Relaxed structures: Ba2SbTaO6

Hydrostatic pressure was applied to Ba2SbTaO6. The atoms and the lattice relaxed at each pressure.

Ba2SbTaO6 (Fm-3m), unstable to distortion according to a learned potential, relaxed in r2SCAN (VASP):
{"group": "Fm-3m", "cell": {"a": 8.513}, "sites": [["Ba", "8c", 0.25, 0.25, 0.25], ["O", "24e", 0, 0, 0.2659], ["Sb", "4a", 0, 0, 0], ["Ta", "4b", 0, 0, 0.5]]}

Ba2SbTaO6 (Fm-3m), at 2.5 GPa, relaxed in LDA (GPAW):
{"group": "Fm-3m", "cell": {"a": 8.36}, "sites": [["Ba", "8c", 0.25, 0.25, 0.25], ["O", "24e", 0, 0, 0.2654], ["Sb", "4a", 0, 0, 0], ["Ta", "4b", 0, 0, 0.5]]}

Ba2SbTaO6 (Fm-3m), at 5 GPa, relaxed in LDA (GPAW):
{"group": "Fm-3m", "cell": {"a": 8.319}, "sites": [["Ba", "8c", 0.25, 0.25, 0.25], ["O", "24e", 0, 0, 0.2651], ["Sb", "4a", 0, 0, 0], ["Ta", "4b", 0, 0, 0.5]]}

Ba2SbTaO6 (Fm-3m), at 10 GPa, relaxed in LDA (GPAW):
{"group": "Fm-3m", "cell": {"a": 8.245}, "sites": [["Ba", "8c", 0.25, 0.25, 0.25], ["O", "24e", 0, 0, 0.2644], ["Sb", "4a", 0, 0, 0], ["Ta", "4b", 0, 0, 0.5]]}

Ba2SbTaO6 (Fm-3m), at 10 GPa, relaxed in r2SCAN (VASP):
{"group": "Fm-3m", "cell": {"a": 8.344}, "sites": [["Ba", "8c", 0.25, 0.25, 0.25], ["O", "24e", 0, 0, 0.2644], ["Sb", "4a", 0, 0, 0], ["Ta", "4b", 0, 0, 0.5]]}
